Relaxed structures from a DFT study of interstitial C in GeO2 (P42/mnm)

They can include metastable forms and reference structures, such as a clean host or a free molecule. Learned potentials proposed many of the starting structures, and made any amorphous part.

A periodic cell (CGe78O156, charge +3, atomic moments summing to 0.8 μB), relaxed in r2SCAN:
235
Lattice="0 13.235 2.8701 -13.235 0 2.8701 8.8233 4.4117 11.4803" pbc="T T T"
O -5.274 0.867 1.435
O -0.845 0.86 1.445
Ge -2.182 2.185 1.422
O -0.85 5.288 1.445
O -3.127 5.625 2.728
Ge -4.468 4.222 2.78
Ge 0.052 4.39 2.824
Ge -13.225 0.008 2.87
O -7.497 1.329 2.854
O -11.887 1.352 2.871
O -3.056 1.363 2.871
O 1.342 1.367 2.875
O -5.821 3.031 2.886
O -1.362 3.116 2.876
O -7.436 5.741 2.893
O 1.356 5.764 2.873
O -5.721 7.466 2.883
Ge 0.09 8.894 2.886
O -3.072 10.189 2.887
O -1.334 11.885 2.875
O -1.226 7.349 3.116
O -9.683 0.863 4.316
Ge -6.676 2.138 4.306
Ge -11.018 2.197 4.301
Ge -2.181 2.194 4.305
Ge 2.217 2.197 4.31
O -7.971 3.533 4.304
O -3.579 3.544 4.305
O -12.37 3.551 4.279
O 0.823 3.58 4.304
O -9.663 5.271 4.306
O -5.084 5.386 4.306
O -0.814 5.415 4.303
Ge -3.449 6.353 4.305
Ge -11.013 6.618 4.298
Ge 2.258 6.616 4.301
Ge -6.698 6.696 4.306
C -1.3 6.688 4.304
O -7.977 8.007 4.304
O 0.947 8.015 4.304
O -3.6 8.088 4.307
O -9.685 9.699 4.305
O -5.314 9.726 4.307
O -0.835 9.692 4.308
Ge -6.651 11.073 4.304
Ge -2.196 11.057 4.309
O -3.551 12.391 4.307
O 0.872 12.388 4.308
O -1.226 7.348 5.492
O -5.82 3.029 5.726
O -10.186 3.074 5.744
O -1.363 3.114 5.733
O 3.053 3.073 5.74
Ge -8.819 4.395 5.738
O -7.434 5.741 5.719
O 1.352 5.763 5.727
O -10.148 7.475 5.729
O -5.721 7.468 5.73
O 3.087 7.468 5.74
Ge -8.832 8.855 5.748
Ge 0.091 8.892 5.727
O -11.858 10.211 5.742
O -7.478 10.187 5.747
O -3.073 10.194 5.732
O 1.374 10.212 5.744
O -10.161 11.901 5.736
O -5.764 11.898 5.747
O -1.333 11.888 5.747
Ge -8.844 13.241 5.74
Ge -4.412 13.24 5.741
Ge 0.018 13.236 5.746
Ge -4.467 4.22 5.831
Ge 0.052 4.387 5.783
Ge -4.468 8.937 5.769
O -3.128 5.626 5.882
O -3.509 7.972 7.112
O -0.886 9.628 7.136
Ge -6.644 2.171 7.208
O -7.962 3.542 7.177
O -3.573 3.477 7.233
O 0.862 3.547 7.198
O 5.271 3.54 7.182
O -5.302 5.207 7.185
O -9.656 5.268 7.17
O -0.855 5.287 7.158
O 3.557 5.264 7.17
Ge -6.611 6.606 7.178
Ge -2.219 6.581 7.206
Ge 2.222 6.613 7.17
O -7.95 7.968 7.16
O 0.849 7.955 7.151
O -9.681 9.689 7.184
O -5.279 9.694 7.21
O 3.558 9.68 7.169
Ge -2.2 11.037 7.176
Ge 2.229 11.038 7.192
Ge -10.998 11.066 7.18
Ge -6.637 11.06 7.184
O -7.973 12.39 7.176
O -3.548 12.387 7.176
O 0.876 12.384 7.179
O -5.272 14.099 7.179
O -0.845 14.1 7.178
O -5.771 3.044 8.625
O -1.351 3.07 8.607
O 3.062 3.067 8.61
Ge -8.811 4.404 8.616
Ge -4.433 4.392 8.647
Ge -0.004 4.414 8.622
Ge 4.416 4.411 8.611
O -3.08 5.747 8.617
O -7.472 5.759 8.61
O 1.339 5.76 8.595
O 5.763 5.757 8.606
O -5.724 7.456 8.593
O -1.352 7.465 8.585
O 3.062 7.477 8.598
Ge -8.805 8.823 8.609
Ge -4.39 8.813 8.617
Ge 0.002 8.822 8.599
Ge 4.418 8.818 8.595
O -7.476 10.178 8.609
O -3.055 10.164 8.598
O 1.34 10.172 8.6
O -10.159 11.898 8.622
O -5.761 11.898 8.614
O -1.331 11.875 8.605
O 3.071 11.882 8.625
Ge -8.829 13.226 8.623
Ge -4.408 13.232 8.617
Ge 0.015 13.226 8.612
Ge 4.413 13.221 8.62
O -7.492 14.561 8.631
O -3.055 14.595 8.609
O 1.344 14.597 8.612
O 0.847 3.562 10.047
O -0.871 5.276 10.037
O 3.553 5.271 10.039
Ge -6.611 6.618 10.045
Ge 2.201 6.613 10.027
Ge 6.622 6.614 10.039
O -7.948 7.966 10.036
O -3.539 7.96 10.04
O 0.852 7.96 10.032
O 5.268 7.955 10.03
O -5.263 9.678 10.037
O -0.861 9.674 10.032
O 3.545 9.675 10.028
Ge -6.611 11.026 10.046
Ge -2.201 11.026 10.045
O -3.546 12.376 10.044
O 0.875 12.377 10.05
O -0.845 14.089 10.039
O -3.558 3.542 10.06
O -5.279 5.261 10.059
Ge -2.211 6.613 10.054
Ge 2.205 11.021 10.05
O -7.965 12.37 10.055
O 5.283 12.36 10.055
O -9.682 14.09 10.057
O -5.266 14.097 10.051
O 3.559 14.078 10.054
Ge -2.183 15.413 10.056
Ge 2.225 15.424 10.052
Ge 4.39 8.805 11.441
Ge -4.413 4.41 11.493
Ge -0.02 4.42 11.475
Ge 4.411 4.42 11.475
O 5.777 5.743 11.471
O -3.069 5.758 11.482
O 1.33 5.751 11.459
O -5.751 7.476 11.477
O -1.346 7.477 11.477
O 3.046 7.463 11.468
O 7.48 7.485 11.479
Ge -4.409 8.826 11.472
Ge -0.003 8.821 11.472
O -7.471 10.163 11.475
O -3.058 10.169 11.479
O 1.345 10.17 11.48
O 5.748 10.154 11.471
O -5.752 11.884 11.481
O -1.338 11.885 11.479
O 3.094 11.862 11.498
O 7.475 11.873 11.504
Ge -4.406 13.226 11.489
Ge 0.011 13.226 11.483
Ge 4.432 13.214 11.477
O -7.484 14.563 11.503
O -3.051 14.559 11.489
O 1.345 14.582 11.481
O 5.766 14.563 11.501
O -5.266 5.27 12.92
O -0.87 5.274 12.911
Ge -2.21 6.621 12.912
Ge 2.171 6.591 12.885
O 5.25 7.891 12.857
O -3.549 7.969 12.905
O 0.86 7.962 12.911
O 3.521 9.62 12.905
O -5.268 9.686 12.912
O -0.845 9.687 12.917
Ge -6.614 11.019 12.903
Ge -2.201 11.029 12.914
Ge 2.209 11.015 12.915
Ge 6.606 10.99 12.882
O -3.556 12.366 12.928
O 0.872 12.375 12.931
O -5.272 14.079 12.929
O -0.859 14.096 12.906
O 3.542 14.098 12.882
Ge -6.618 15.427 12.935
Ge -2.214 15.434 12.913
Ge 6.619 15.446 12.926
Ge 2.184 15.466 12.908
O 5.269 16.782 12.917
O 5.314 12.377 12.982
O 7.938 14.038 12.957
O -1.346 7.475 14.348
Ge -4.406 8.826 14.326
Ge -0.005 8.812 14.346
Ge -0.015 13.262 14.34
Ge 4.354 13.347 14.324
O 1.345 14.594 14.344
O -1.35 16.303 14.337
O 3.059 16.306 14.344
O -3.059 10.171 14.355
O -1.343 11.895 14.35
Ge -4.408 13.231 14.361
O -3.069 14.579 14.363
O -5.749 16.279 14.365
O -3.561 12.367 15.808
Ge -2.195 15.464 15.773
O -3.546 16.792 15.79
O 0.84 16.802 15.781

A periodic cell (CGe32O64, charge +4), relaxed in r2SCAN:
97
Lattice="0 8.8233 -5.7402 8.8233 0 -5.7402 -8.8233 0 -5.7402" pbc="T T T"
O 0.786 7.973 -15.755
O -1.359 7.487 -14.325
O 2.995 7.512 -14.324
Ge -4.411 8.788 -14.325
O 0.918 3.572 -12.931
O -0.847 5.268 -12.894
Ge -2.219 6.611 -12.907
O -3.563 7.941 -12.883
O 5.231 7.888 -12.908
O 0.785 7.975 -12.893
Ge 2.154 6.798 -12.809
O -1.37 3.065 -11.455
Ge -4.442 4.445 -11.457
Ge 0.011 4.413 -11.457
O 1.343 5.785 -11.458
O -5.787 7.537 -11.495
O -1.378 7.494 -11.485
Ge -4.409 8.807 -11.454
Ge 4.415 8.807 -11.453
O 1.328 1.329 -11.423
Ge 4.379 4.449 -11.446
O -3.059 5.717 -11.436
O 3.036 7.536 -11.413
O 7.446 7.493 -11.425
Ge -2.206 2.107 -10.065
O -5.306 5.365 -10.054
Ge -2.175 6.629 -10.07
Ge -6.668 6.795 -10.099
O -0.837 0.906 -10.01
Ge 2.223 2.208 -10.009
O 0.835 3.537 -10.011
O 5.244 3.552 -10.046
O -0.826 5.302 -10.031
O 3.541 5.288 -10.023
Ge 2.196 6.635 -10.008
Ge 6.604 6.61 -10.003
O -3.593 7.889 -10.001
O 5.261 7.94 -10.025
O 0.807 7.953 -10.018
O -3.461 3.602 -9.776
Ge -0.025 0.029 -8.584
Ge 4.408 0.004 -8.584
O -3.008 1.297 -8.586
O 1.36 1.337 -8.584
O 5.735 1.34 -8.584
O -5.743 2.901 -8.584
O 7.428 3.036 -8.584
O 3.062 3.078 -8.583
O -1.57 3.315 -8.589
C -2.963 4.125 -8.588
Ge 8.691 4.343 -8.585
Ge 4.396 4.42 -8.581
Ge 0.079 4.494 -8.585
Ge -5.903 4.609 -8.582
O -2.947 5.464 -8.586
O -7.388 5.685 -8.583
O 5.764 5.73 -8.584
O 1.373 5.774 -8.584
O -1.423 7.436 -8.584
O 3.046 7.489 -8.583
Ge -0.056 8.797 -8.584
O -3.458 3.599 -7.397
O -5.254 0.846 -7.158
O -0.839 0.908 -7.16
Ge 2.223 2.208 -7.157
O 0.834 3.536 -7.159
Ge 2.198 6.633 -7.16
O 0.808 7.952 -7.152
O 3.556 0.85 -7.14
Ge -6.661 2.064 -7.12
Ge -2.21 2.111 -7.105
Ge 6.575 2.2 -7.148
O 5.246 3.552 -7.12
O -0.828 5.299 -7.14
O 3.542 5.287 -7.14
O -5.303 5.367 -7.113
Ge -2.176 6.627 -7.098
O -5.737 3.06 -5.773
Ge -0.041 0.006 -5.697
Ge 8.785 0.004 -5.732
O 1.326 1.33 -5.744
O 5.717 1.35 -5.715
O -3.107 1.351 -5.713
O -1.371 3.066 -5.715
O 3.087 3.058 -5.654
Ge 0.011 4.412 -5.712
O -3.059 5.715 -5.733
O 1.341 5.785 -5.711
O 3.567 0.846 -4.27
O -5.266 0.851 -4.287
O -0.903 0.852 -4.279
Ge 2.161 2.065 -4.308
Ge -2.249 2.202 -4.281
O -0.846 5.269 -4.274
O 0.917 3.571 -4.238
O 1.299 1.3 -2.844
O -0.901 0.851 -1.409

A periodic cell (CGe32O64, charge +4), relaxed in r2SCAN:
97
Lattice="0 8.8233 -5.7402 8.8233 0 -5.7402 -8.8233 0 -5.7402" pbc="T T T"
O 0.847 7.992 -15.768
Ge 0.001 4.44 -14.35
O 1.342 5.779 -14.35
O -1.364 7.499 -14.349
O 3.058 7.517 -14.344
O 0.873 3.546 -12.94
O -0.827 5.311 -12.886
Ge -2.218 6.636 -12.944
Ge 2.197 6.645 -12.946
O -3.594 7.974 -12.916
O 0.806 7.969 -12.886
O 5.347 7.99 -12.946
O 1.325 1.398 -11.461
O 3.046 3.096 -11.458
Ge 0.083 4.398 -11.535
O -3.104 5.738 -11.53
O 1.415 5.754 -11.475
O -1.436 7.526 -11.474
O 3.084 7.541 -11.531
Ge -0.015 0.024 -11.433
O -1.36 3.177 -11.431
O 5.719 5.755 -11.435
O -5.743 7.527 -11.435
Ge 2.436 6.622 -10.142
Ge -2.458 6.659 -10.141
O -0.888 0.886 -10.034
Ge -2.246 2.223 -10.047
Ge 2.212 2.204 -10.023
O -3.578 3.594 -10.045
O 0.828 3.628 -10.007
O 5.251 3.565 -10.032
O 3.54 5.233 -10.02
O -5.277 5.316 -10.044
O -0.727 5.624 -9.985
Ge 6.615 6.629 -10.027
Ge -6.637 6.652 -10.028
O 0.706 7.656 -9.987
O -3.563 8.047 -10.02
O 5.256 7.966 -10.044
C -0.011 6.643 -9.323
O 1.004 5.925 -8.659
O -1.024 7.358 -8.662
Ge -4.397 0.04 -8.612
Ge -0.023 0.015 -8.61
Ge 4.395 0.052 -8.59
O -3.085 1.379 -8.603
O 1.314 1.373 -8.592
O 5.769 1.382 -8.59
O -5.761 3.079 -8.604
O -1.417 3.088 -8.617
O 3.036 3.075 -8.591
O 7.485 3.083 -8.593
Ge -4.45 4.416 -8.612
Ge 4.407 4.406 -8.588
O -3.023 5.802 -8.629
O 5.744 5.763 -8.604
O 3.001 7.479 -8.629
Ge -0.029 4.194 -8.495
O -5.291 0.874 -7.179
O -0.896 0.909 -7.201
O 3.574 0.871 -7.156
Ge -6.587 2.234 -7.151
Ge -2.258 2.222 -7.15
Ge 2.214 2.162 -7.157
Ge 6.589 2.297 -7.155
O -3.554 3.584 -7.179
O 5.229 3.586 -7.155
O -0.897 5.218 -7.163
O -5.252 5.306 -7.175
O 3.454 5.292 -7.205
O 0.873 8.064 -7.164
O 0.891 3.547 -7.107
Ge -2.258 6.544 -7.1
Ge 2.233 6.737 -7.1
Ge -0.105 0.06 -5.797
O 1.318 5.823 -5.752
O -1.342 7.457 -5.753
Ge 4.468 0.041 -5.739
Ge -4.43 0.066 -5.746
O 1.339 1.282 -5.692
O -3.069 1.361 -5.719
O 5.759 1.399 -5.741
O -1.346 3.059 -5.722
O 3.042 3.058 -5.742
Ge -4.417 4.391 -5.746
Ge -0.007 4.431 -5.692
Ge 4.334 4.416 -5.74
O -0.849 0.831 -4.269
O -5.273 0.894 -4.293
O 3.556 0.863 -4.305
Ge 2.225 2.233 -4.308
Ge -2.235 2.253 -4.286
O 0.866 3.569 -4.294
O -0.869 5.288 -4.288
O 1.396 1.368 -2.877
Ge 0.005 0.265 -2.755
O -0.911 0.913 -1.366

A periodic cell (CGe32O64, charge +4), relaxed in HSE06:
97
Lattice="0 8.8233 -5.7402 8.8233 0 -5.7402 -8.8233 0 -5.7402" pbc="T T T"
O 0.887 7.944 -15.771
O -1.347 7.464 -14.341
Ge -0.002 8.808 -14.341
Ge 4.345 8.803 -14.342
O 0.833 3.576 -12.922
O -0.886 5.251 -12.907
Ge -2.193 6.599 -12.925
Ge 2.221 6.583 -12.929
O 0.887 7.944 -12.911
O -3.533 7.983 -12.9
O 5.281 7.972 -12.916
O -1.336 2.989 -11.529
Ge -0.04 4.388 -11.477
O 1.32 5.711 -11.519
O -3.079 5.772 -11.504
O -5.732 7.375 -11.468
O 3.092 7.377 -11.476
Ge -8.749 8.732 -11.46
Ge 0.075 8.733 -11.48
Ge -4.449 8.768 -11.466
Ge 4.374 8.772 -11.479
Ge -4.401 4.401 -11.444
O 5.745 5.772 -11.44
O -1.31 7.46 -11.441
O -0.851 0.807 -10.081
Ge -2.159 2.188 -10.067
O 0.833 3.539 -10.058
Ge 2.203 6.409 -10.116
Ge -2.253 6.575 -10.098
Ge 2.166 2.175 -10.037
O -3.506 3.563 -10.042
O 5.235 3.586 -10.047
O -5.241 5.238 -10.025
O 3.55 5.212 -10.043
O -0.875 5.266 -10.032
Ge -6.602 6.582 -10.014
Ge 6.63 6.6 -10.019
O 1.001 7.931 -10.03
O -3.543 7.971 -10.029
O 5.291 7.982 -10.045
Ge -4.206 0.052 -8.604
O 1.314 1.335 -8.602
O -3.022 1.384 -8.602
O 5.62 1.404 -8.603
O -1.322 3.018 -8.602
O 3.042 3.023 -8.603
O -5.719 3.081 -8.603
O 7.41 3.055 -8.602
Ge -4.36 4.399 -8.602
Ge -0.023 4.37 -8.602
Ge 4.383 4.387 -8.602
Ge 8.786 4.426 -8.602
O -7.476 5.746 -8.601
O 1.351 5.702 -8.601
O -3.007 5.809 -8.602
O 5.728 5.773 -8.602
O -5.747 7.432 -8.602
O 3.043 7.408 -8.603
O -1.337 7.628 -8.603
Ge 1.786 8.679 -8.594
O -5.404 0.741 -7.269
Ge 2.167 2.176 -7.169
Ge 6.484 2.273 -7.183
O -3.506 3.563 -7.162
O 5.235 3.586 -7.158
O -5.242 5.238 -7.179
O 3.55 5.211 -7.162
O -0.875 5.266 -7.172
O 0.998 7.926 -7.168
O -0.851 0.807 -7.121
O 3.49 0.802 -7.139
Ge -2.159 2.187 -7.137
Ge -6.618 2.353 -7.146
O 0.833 3.54 -7.147
Ge 2.202 6.404 -7.086
Ge -2.253 6.576 -7.106
O -7.539 1.355 -5.805
Ge -4.401 4.402 -5.76
O -1.309 7.46 -5.763
O -3.102 1.347 -5.728
O 5.725 1.347 -5.738
O 1.287 1.355 -5.66
O -5.75 3.032 -5.72
O -1.337 2.987 -5.676
O 3.074 3.033 -5.745
Ge -0.041 4.386 -5.727
O 1.319 5.709 -5.683
O -5.335 0.8 -4.327
Ge -2.34 2.272 -4.282
Ge 2.207 2.351 -4.319
O 0.833 3.575 -4.282
O -0.887 5.25 -4.298
O 3.431 0.747 -4.204
O -1.022 0.678 -3.993
C -1.141 0.074 -2.863
O 1.307 1.508 -2.863
O -1.021 0.677 -1.736

A periodic cell (CGe32O64, charge +3, net moment 1 μB), relaxed in HSE06:
97
Lattice="0 8.8233 -5.7402 8.8233 0 -5.7402 -8.8233 0 -5.7402" pbc="T T T"
O 0.851 7.952 -15.79
O -1.371 7.46 -14.37
O 3.073 7.501 -14.354
Ge -0.024 8.643 -14.267
Ge 4.466 8.813 -14.307
O 0.917 3.558 -12.865
O -0.844 5.28 -12.949
Ge -2.214 6.618 -12.9
Ge 2.24 6.593 -12.907
O 0.849 7.889 -12.871
O -3.54 7.974 -12.944
O 5.283 7.974 -12.897
O -1.319 3.067 -11.478
Ge -0.039 4.514 -11.515
O 1.37 5.75 -11.467
O -3.087 5.77 -11.492
O -5.75 7.502 -11.488
O -1.377 7.466 -11.477
O 3.081 7.468 -11.487
O 7.451 7.458 -11.471
Ge -4.357 8.813 -11.534
Ge -0.001 8.803 -11.465
Ge 4.426 8.818 -11.465
O 3.209 2.931 -11.233
O -0.643 0.982 -10.051
Ge 0.974 1.934 -10.05
Ge -2.278 2.29 -10.051
C 3.133 2.277 -10.051
O -3.577 3.576 -10.05
O 5.391 3.604 -10.05
O -5.265 5.255 -10.05
O -0.888 5.301 -10.05
O 3.616 5.269 -10.05
Ge -6.579 6.602 -10.051
Ge 2.232 6.618 -10.052
O -3.598 8.005 -10.051
O 0.857 7.952 -10.051
O 5.286 7.955 -10.05
O 0.793 3.643 -10.05
Ge -2.24 6.624 -10.049
Ge 6.625 6.579 -10.05
O 3.21 2.93 -8.868
O -3.015 1.343 -8.637
O -5.753 3.043 -8.594
O -1.32 3.067 -8.623
Ge -8.779 4.394 -8.62
Ge -4.423 4.408 -8.598
Ge -0.039 4.514 -8.586
Ge 4.516 4.453 -8.633
O -7.44 5.759 -8.609
O -3.088 5.769 -8.609
O 1.37 5.751 -8.634
O 5.792 5.777 -8.602
O -1.376 7.467 -8.624
O 3.08 7.467 -8.614
Ge -0.001 8.802 -8.636
Ge 4.426 8.818 -8.636
O 1.298 1.233 -8.481
O -0.867 0.791 -7.173
O -5.246 0.874 -7.178
O 3.577 0.874 -7.184
Ge -6.624 2.16 -7.218
Ge -2.174 2.19 -7.181
Ge 6.649 2.19 -7.177
O -3.543 3.547 -7.173
O 5.28 3.547 -7.188
O 0.918 3.558 -7.236
O 3.551 5.211 -7.222
O -0.844 5.281 -7.152
Ge -2.214 6.618 -7.203
Ge 2.24 6.593 -7.192
O 0.849 7.889 -7.23
Ge 2.2 2.16 -7.144
O -5.272 5.211 -7.139
O -7.526 1.232 -5.88
O -1.289 3.035 -5.765
O 3.07 3.043 -5.766
Ge 4.401 4.408 -5.762
O -3.031 5.778 -5.758
O 1.382 5.758 -5.752
Ge -0.025 8.642 -5.834
O 1.355 1.33 -5.735
O 5.807 1.342 -5.723
O -3.044 1.357 -5.743
Ge 0.045 4.394 -5.741
Ge -4.307 4.454 -5.728
O -0.847 0.837 -4.31
O 3.576 0.859 -4.31
O -5.21 1.006 -4.31
Ge -2.143 2.202 -4.311
Ge 2.215 2.188 -4.309
O 0.894 3.548 -4.31
O -0.827 5.253 -4.311
O 1.354 1.329 -2.885
O -3.043 1.358 -2.877
O -1.29 3.034 -2.856
O -0.867 0.791 -1.448

A periodic cell (CGe32O64, charge +2), relaxed in HSE06:
97
Lattice="0 8.8233 -5.7402 8.8233 0 -5.7402 -8.8233 0 -5.7402" pbc="T T T"
O 0.863 7.97 -15.791
O -1.375 7.459 -14.374
O 3.072 7.502 -14.352
Ge -0.033 8.669 -14.273
O 0.915 3.572 -12.871
O -0.846 5.283 -12.947
Ge -2.217 6.62 -12.9
Ge 2.235 6.594 -12.909
O 0.832 7.879 -12.873
O -3.542 7.977 -12.937
O 5.281 7.977 -12.905
O -1.331 3.068 -11.488
Ge -0.045 4.503 -11.506
O 1.369 5.749 -11.466
O -3.089 5.769 -11.493
O -5.752 7.502 -11.49
O -1.374 7.466 -11.477
O 3.079 7.466 -11.489
O 7.449 7.462 -11.467
Ge 0.005 8.804 -11.466
Ge 4.429 8.817 -11.469
O 3.233 2.937 -11.27
O -0.617 0.998 -10.051
Ge 1.147 1.93 -10.051
C 3.009 2.261 -10.05
O -3.568 3.569 -10.051
O 0.744 3.634 -10.051
O 5.399 3.605 -10.05
O -5.26 5.255 -10.05
O -0.902 5.307 -10.051
O 3.609 5.26 -10.05
Ge -2.242 6.629 -10.052
Ge 6.613 6.57 -10.053
O 5.28 7.95 -10.05
O -3.587 7.993 -10.05
Ge -2.245 2.275 -10.049
Ge -6.579 6.611 -10.05
Ge 2.235 6.61 -10.049
O 0.862 7.952 -10.05
O 3.233 2.937 -8.829
Ge 4.462 0.01 -8.582
O -3.008 1.333 -8.641
O -5.751 3.043 -8.597
O -1.328 3.069 -8.613
Ge -8.78 4.397 -8.618
Ge -4.414 4.405 -8.601
Ge 4.499 4.422 -8.631
Ge -0.045 4.503 -8.595
O 1.368 5.748 -8.635
O -7.444 5.762 -8.614
O -3.088 5.77 -8.608
O 5.783 5.772 -8.601
O -1.376 7.465 -8.624
O 3.079 7.467 -8.612
Ge 0.004 8.804 -8.634
Ge 4.428 8.818 -8.632
O 1.254 1.233 -8.424
O -0.89 0.781 -7.163
O -5.237 0.877 -7.182
O 3.585 0.876 -7.179
Ge -6.613 2.175 -7.2
Ge -2.174 2.19 -7.183
Ge 2.212 2.176 -7.16
Ge 6.649 2.19 -7.181
O -3.537 3.543 -7.18
O 5.287 3.543 -7.18
O 0.916 3.573 -7.23
O 3.547 5.207 -7.217
O -0.845 5.283 -7.155
Ge -2.217 6.62 -7.197
Ge 2.235 6.593 -7.194
O 0.832 7.877 -7.228
O -5.277 5.206 -7.144
O -7.568 1.23 -5.936
Ge -4.361 0.009 -5.778
O -1.285 3.036 -5.764
O 3.074 3.045 -5.763
Ge 4.409 4.406 -5.759
O -3.043 5.77 -5.76
Ge -0.033 8.67 -5.829
O 1.357 1.335 -5.737
O 5.816 1.335 -5.72
O -3.028 1.362 -5.745
Ge -4.326 4.421 -5.729
Ge 0.043 4.397 -5.743
O 1.38 5.763 -5.747
O -0.842 0.838 -4.31
O 3.577 0.857 -4.311
O -5.142 0.997 -4.31
Ge -2.142 2.206 -4.309
Ge 2.212 2.183 -4.312
O 0.895 3.554 -4.311
O -0.83 5.254 -4.31
O 1.358 1.335 -2.884
O -3.03 1.36 -2.875
O -1.283 3.038 -2.857
O -0.89 0.782 -1.458

A periodic cell (CGe32O64, charge +1, net moment 1 μB), relaxed in HSE06:
97
Lattice="0 8.8233 -5.7402 8.8233 0 -5.7402 -8.8233 0 -5.7402" pbc="T T T"
O 0.841 7.89 -15.817
O -1.343 7.532 -14.401
O 3.045 7.482 -14.35
Ge 0.01 4.403 -14.334
Ge 0.126 8.78 -14.316
O 0.853 3.532 -12.885
O -0.831 5.295 -12.919
Ge 2.226 6.606 -12.911
Ge -2.183 6.656 -12.923
O 0.858 7.92 -12.89
O -3.549 7.985 -12.929
O 5.254 7.957 -12.921
O -1.36 3.117 -11.483
Ge -4.407 4.44 -11.498
O -3.064 5.783 -11.502
O 1.369 5.784 -11.486
O 7.385 7.427 -11.481
O -5.779 7.493 -11.502
O -1.365 7.502 -11.496
O 3.073 7.472 -11.477
Ge -0.002 8.822 -11.486
Ge 4.424 8.812 -11.475
Ge 0.016 4.471 -11.45
C 0.757 1.677 -10.788
O -0.383 1.052 -10.269
Ge -2.275 2.357 -10.066
O -3.594 3.59 -10.051
O -5.259 5.281 -10.056
Ge -6.599 6.587 -10.052
Ge -2.234 6.639 -10.067
O 5.272 7.942 -10.054
O -3.587 7.976 -10.057
O 0.839 7.958 -10.062
O 5.258 3.537 -10.044
O 0.916 3.818 -9.956
O 3.57 5.243 -10.041
O -0.901 5.322 -10.044
Ge 2.222 6.619 -10.044
Ge 6.59 6.567 -10.032
Ge 2.248 2.325 -9.896
O -2.964 1.329 -8.674
Ge -0.031 8.812 -8.663
Ge 4.396 0.02 -8.612
O -5.765 3.082 -8.631
O -1.333 3.076 -8.641
Ge -4.434 4.429 -8.602
Ge 4.447 4.415 -8.603
Ge -0.008 4.506 -8.585
O -7.448 5.739 -8.605
O -3.103 5.749 -8.63
O 1.396 5.782 -8.598
O 5.785 5.76 -8.596
O -1.41 7.466 -8.632
O 3.082 7.486 -8.62
Ge 4.436 8.818 -8.628
O 3.085 3.09 -8.525
O 1.418 1.3 -8.433
O 0.783 7.787 -7.302
O -0.822 0.846 -7.206
O -5.23 0.888 -7.205
Ge -6.582 2.22 -7.236
Ge -2.176 2.196 -7.197
Ge 6.639 2.179 -7.18
O -3.571 3.529 -7.196
O 5.277 3.549 -7.164
O 0.843 3.575 -7.158
O -5.27 5.25 -7.163
O -0.878 5.29 -7.164
O 3.587 5.277 -7.183
Ge -2.283 6.58 -7.215
Ge 2.253 6.593 -7.191
O 3.607 0.879 -7.138
Ge 2.206 2.209 -7.095
O -7.569 1.007 -6.095
Ge -0.048 8.478 -5.898
O -3.049 1.349 -5.76
O -1.356 3.062 -5.75
Ge -4.419 0.025 -5.745
O 1.359 1.339 -5.701
O 5.846 1.33 -5.705
O -5.805 3.018 -5.739
O 3.057 3.079 -5.713
Ge -4.417 4.379 -5.741
Ge 0.004 4.402 -5.732
O -3.078 5.728 -5.745
O 1.363 5.754 -5.747
O -5.283 0.878 -4.301
O -0.863 0.858 -4.329
O 3.598 0.873 -4.306
Ge -2.208 2.2 -4.316
Ge 2.202 2.197 -4.298
O 0.847 3.551 -4.294
O -0.854 5.264 -4.3
O 1.362 1.335 -2.893
O -3.065 1.354 -2.878
O -1.346 3.047 -2.865
O -0.908 0.751 -1.478

A periodic cell (CGe32O64), relaxed in HSE06:
97
Lattice="0 8.8233 -5.7402 8.8233 0 -5.7402 -8.8233 0 -5.7402" pbc="T T T"
O 0.758 7.82 -15.674
O -1.388 7.435 -14.312
O 3.061 7.483 -14.341
Ge -0.02 8.804 -14.296
O 0.929 3.63 -12.944
O -0.858 5.254 -12.907
Ge -2.211 6.613 -12.892
Ge 2.208 6.619 -12.91
O 0.839 7.947 -12.882
O -3.569 7.966 -12.907
O 5.272 7.964 -12.912
O -1.284 3.007 -11.475
O 3.085 3.086 -11.475
Ge -4.396 4.428 -11.491
Ge 0.017 4.428 -11.484
Ge 4.43 4.431 -11.471
O 5.747 5.748 -11.479
O -3.049 5.775 -11.474
O 1.364 5.77 -11.468
O 7.397 7.399 -11.45
O -5.816 7.54 -11.476
O -1.346 7.478 -11.473
O 3.069 7.469 -11.477
Ge -0.006 8.818 -11.453
Ge 8.647 8.649 -11.389
C 1.158 1.159 -11.128
O -3.508 3.598 -10.069
O -5.226 5.316 -10.069
Ge -2.207 2.203 -10.028
Ge 2.232 2.235 -9.959
O 0.868 3.585 -10.036
O 5.271 3.563 -10.033
O -0.857 5.265 -10.048
O 3.562 5.272 -10.033
Ge -6.621 6.617 -10.028
Ge -2.181 6.644 -10.049
Ge 2.208 6.629 -10.033
Ge 6.571 6.571 -10.003
O -3.559 7.967 -10.048
O 0.853 7.968 -10.033
O 5.26 7.954 -10.034
O -1.005 0.758 -9.933
O -5.673 3.15 -8.767
Ge -4.403 0.011 -8.614
O -3.091 1.389 -8.598
O 5.753 1.365 -8.61
O -1.341 3.062 -8.601
O 3.069 3.07 -8.578
Ge -8.812 4.42 -8.613
Ge 0 4.424 -8.608
Ge 4.415 4.416 -8.598
Ge -4.345 4.479 -8.637
O -7.436 5.733 -8.597
O 5.745 5.745 -8.583
O -3.045 5.779 -8.618
O 1.364 5.755 -8.61
O -1.355 7.469 -8.612
O 3.045 7.501 -8.595
O 1.34 1.342 -8.527
Ge -6.367 2.457 -7.333
O -5.19 0.93 -7.206
O 3.57 0.855 -7.173
Ge -2.205 2.208 -7.17
Ge 2.195 2.196 -7.162
Ge 6.632 2.185 -7.171
O -3.562 3.566 -7.184
O 0.854 3.572 -7.173
O 5.283 3.562 -7.168
O -5.259 5.261 -7.185
O -0.861 5.273 -7.172
O 3.562 5.283 -7.168
Ge -2.215 6.61 -7.19
Ge 2.185 6.633 -7.171
O 0.769 7.886 -7.168
O -0.877 0.84 -7.142
O -7.468 1.343 -6.572
O 1.342 1.343 -5.768
O 3.067 3.067 -5.763
Ge -4.396 0.018 -5.744
Ge 4.417 0 -5.739
O -3.054 1.365 -5.728
O 5.762 1.361 -5.732
O -1.355 3.069 -5.737
Ge -0.001 4.418 -5.739
O 1.36 5.763 -5.732
Ge 2.195 2.196 -4.387
O -5.241 0.868 -4.297
O -0.857 0.854 -4.293
O 3.579 0.861 -4.328
Ge -2.195 2.209 -4.293
O 0.86 3.58 -4.327
O -0.87 5.26 -4.293
O 1.407 1.408 -3.006
Ge -4.401 0.001 -2.868
O -1.323 3.046 -2.855
Ge 0.046 0.047 -2.844
O -0.935 0.772 -1.428
